Monoclinic BaSrCa4F12 from first principles

This crystal was derived from BaCa2F6 (Immm; itself made from CaF2 by substitution) by replacing 50% of the Ba by Sr in an ordered pattern.

How was it computed?
GPAW relaxed the cell in PBE, with GPAW's PBE PAW data sets, plane waves to 600 eV, Gaussian smearing of 0.02 eV. That geometry also served for the hybrid HSE06 (VASP). A copy was also relaxed with the machine-learned potential PET-MAD-S 1.6+D3(BJ).

Computing times, on virtual CPUs of a shared server
Method | k-points | One run
PBE (GPAW) | 4×4×3 | 5.6 min on 4 CPUs
r2SCAN (Quantum ESPRESSO) | 4×4×3 | not given
HSE06 (VASP) | 2×2×2 | not given
PET-MAD-S 1.6+D3(BJ) | n/a | under 1 s on 1 CPU
One run is the wall time to compute the 18-atom cell from scratch, at fixed geometry with those k-points, plus any analysis of its bands, orbitals and charges, which differs between methods.

Where are the atoms?
The crystal is monoclinic (C2/m). Its primitive cell in POSCAR format:
BaSrCa4F12
1.0
-2.0225 -2.8629 6.0154
2.0225 2.8629 6.0154
-4.0525 5.7312 0
F Ca Sr Ba
12 4 1 1
Direct
0.1045 0.8955 0.3758
0.6243 0.3757 0.8945
0.0446 0.2999 0.1267
0.5444 0.8107 0.6339
0.4556 0.1893 0.3661
0.9554 0.7001 0.8733
0.8955 0.1045 0.6242
0.3757 0.6243 0.1055
0.8107 0.5444 0.3661
0.2999 0.0446 0.8733
0.7001 0.9554 0.1267
0.1893 0.4556 0.6339
0.8319 0.8319 0.5
0.3291 0.3291 0
0.6709 0.6709 0
0.1681 0.1681 0.5
0 0 0
0.5 0.5 0.5

What is known of its stability?
At 0 K, PBE finds no imaginary vibration at the zone centre.

What does the calculation predict?
Property | PBE | HSE06 | PET-MAD-S 1.6+D3(BJ)
Band gap (eV) | 6.84 | 8.87 | n/a
Formation energy (eV/atom) | −3.868 | n/a | −4.263
Volume per atom (Å³) | 15.50 | n/a | 14.78
Bulk modulus (GPa) | 70 | n/a | 80

In PBE the gap is indirect; the valence edge is mainly F p; the conduction edge is mainly F s and Ca s.